Relaxed structures: K3NaS2O8

In K3NaS2O8, every S atom was replaced by Se or Te. Each began in the structure of K3NaS2O8, and the atoms and the lattice relaxed within its symmetry.

K3NaS2O8 (P-3m1), relaxed in r2SCAN (our DFT code):
{"group": "P-3m1", "cell": {"a": 5.662, "c": 7.289}, "sites": [["K", "1b", 0, 0, 0.5], ["K", "2d", "1/3", "2/3", 0.1744], ["Na", "1a", 0, 0, 0], ["O", "2d", "1/3", "2/3", 0.5312], ["O", "6i", 0.191, 0.382, 0.8039], ["S", "2d", "1/3", "2/3", 0.7318]]}

K3NaS2O8 (P-3m1), relaxed in optB88-vdW (VASP):
{"group": "P-3m1", "cell": {"a": 5.657, "c": 7.276}, "sites": [["K", "1b", 0, 0, 0.5], ["K", "2d", "1/3", "2/3", 0.1719], ["Na", "1a", 0, 0, 0], ["O", "2d", "1/3", "2/3", 0.5272], ["O", "6i", 0.19, 0.38, 0.8023], ["S", "2d", "1/3", "2/3", 0.7293]]}

K3NaS2O8 (P-3m1), relaxed in LAK (VASP):
{"group": "P-3m1", "cell": {"a": 5.61, "c": 7.227}, "sites": [["K", "1b", 0, 0, 0.5], ["K", "2d", "1/3", "2/3", 0.1734], ["Na", "1a", 0, 0, 0], ["O", "2d", "1/3", "2/3", 0.5291], ["O", "6i", 0.19, 0.38, 0.8036], ["S", "2d", "1/3", "2/3", 0.7311]]}

K3NaSe2O8 (P-3m1), relaxed in r2SCAN (our DFT code):
{"group": "P-3m1", "cell": {"a": 5.84, "c": 7.479}, "sites": [["K", "1b", 0, 0, 0.5], ["K", "2d", "1/3", "2/3", 0.1628], ["Na", "1a", 0, 0, 0], ["O", "2d", "1/3", "2/3", 0.5044], ["O", "6i", 0.181, 0.3619, 0.802], ["Se", "2d", "1/3", "2/3", 0.722]]}

K3NaSe2O8 (P-3m1), relaxed in PBEsol (our DFT code):
{"group": "P-3m1", "cell": {"a": 5.857, "c": 7.495}, "sites": [["K", "1b", 0, 0, 0.5], ["K", "2d", "1/3", "2/3", 0.1644], ["Na", "1a", 0, 0, 0], ["O", "2d", "1/3", "2/3", 0.5032], ["O", "6i", 0.1804, 0.3608, 0.8016], ["Se", "2d", "1/3", "2/3", 0.7215]]}

K3NaSe2O8 (P-3m1), relaxed in LAK (VASP):
{"group": "P-3m1", "cell": {"a": 5.799, "c": 7.443}, "sites": [["K", "1b", 0, 0, 0.5], ["K", "2d", "1/3", "2/3", 0.1602], ["Na", "1a", 0, 0, 0], ["O", "2d", "1/3", "2/3", 0.5002], ["O", "6i", 0.179, 0.3581, 0.8018], ["Se", "2d", "1/3", "2/3", 0.7205]]}

K3NaTe2O8 (P-3m1), unstable to distortion according to a learned potential, relaxed in r2SCAN (our DFT code):
{"group": "P-3m1", "cell": {"a": 6.04, "c": 7.686}, "sites": [["K", "1b", 0, 0, 0.5], ["K", "2d", "1/3", "2/3", 0.1489], ["Na", "1a", 0, 0, 0], ["O", "2d", "1/3", "2/3", 0.4749], ["O", "6i", 0.1722, 0.3444, 0.8002], ["Te", "2d", "1/3", "2/3", 0.7102]]}

K3NaTe2O8 (P-3m1), unstable to distortion according to a learned potential, relaxed in optB88-vdW (VASP):
{"group": "P-3m1", "cell": {"a": 6.043, "c": 7.718}, "sites": [["K", "1b", 0, 0, 0.5], ["K", "2d", "1/3", "2/3", 0.1453], ["Na", "1a", 0, 0, 0], ["O", "2d", "1/3", "2/3", 0.4699], ["O", "6i", 0.1701, 0.3403, 0.7997], ["Te", "2d", "1/3", "2/3", 0.7078]]}

K3NaTe2O8 (P-3m1), unstable to distortion according to a learned potential, relaxed in LAK (VASP):
{"group": "P-3m1", "cell": {"a": 5.996, "c": 7.667}, "sites": [["K", "1b", 0, 0, 0.5], ["K", "2d", "1/3", "2/3", 0.1469], ["Na", "1a", 0, 0, 0], ["O", "2d", "1/3", "2/3", 0.472], ["O", "6i", 0.1704, 0.3408, 0.8002], ["Te", "2d", "1/3", "2/3", 0.7092]]}

K3NaSe2O8 (P-3m1), held on the lattice of K3NaS2O8, relaxed in r2SCAN (our DFT code):
{"group": "P-3m1", "cell": {"a": 5.661, "c": 7.289}, "sites": [["K", "1b", 0, 0, 0.5], ["K", "2d", "1/3", "2/3", 0.1518], ["Na", "1a", 0, 0, 0], ["O", "2d", "1/3", "2/3", 0.4929], ["O", "6i", 0.1773, 0.3546, 0.7988], ["Se", "2d", "1/3", "2/3", 0.7154]]}

K3NaSe2O8 (P-3m1), held on the lattice of K3NaS2O8, relaxed in PBEsol (our DFT code):
{"group": "P-3m1", "cell": {"a": 5.672, "c": 7.302}, "sites": [["K", "1b", 0, 0, 0.5], ["K", "2d", "1/3", "2/3", 0.1527], ["Na", "1a", 0, 0, 0], ["O", "2d", "1/3", "2/3", 0.4913], ["O", "6i", 0.1766, 0.3532, 0.7983], ["Se", "2d", "1/3", "2/3", 0.7147]]}

K3NaSe2O8 (P-3m1), held on the lattice of K3NaS2O8, relaxed in LAK (VASP):
{"group": "P-3m1", "cell": {"a": 5.61, "c": 7.225}, "sites": [["K", "1b", 0, 0, 0.5], ["K", "2d", "1/3", "2/3", 0.1469], ["Na", "1a", 0, 0, 0], ["O", "2d", "1/3", "2/3", 0.4869], ["O", "6i", 0.1754, 0.3507, 0.7982], ["Se", "2d", "1/3", "2/3", 0.7128]]}
